Relaxed structures: SnGeSi2O8

In SnGeSi2O8, every Sn atom was replaced by Zr or Hf. Each began in the structure of SnGeSi2O8, and the atoms and the lattice relaxed within its symmetry.

SnGeSi2O8 (P3m1), unstable to distortion according to a learned potential, relaxed in PBEsol (VASP):
{"group": "P3m1", "cell": {"a": 5.563, "c": 9.209}, "sites": [["Ge", "1a", 0, 0, 0.5417], ["O", "1a", 0, 0, 0.7292], ["O", "1c", "2/3", "1/3", 0.2562], ["O", "3d", 0.3454, 0.1727, 0.4868], ["O", "3d", 0.3551, 0.1775, 0.0217], ["Si", "1c", "2/3", "1/3", 0.0808], ["Si", "1c", "2/3", "1/3", 0.4307], ["Sn", "1a", 0, 0, 0.9358]]}
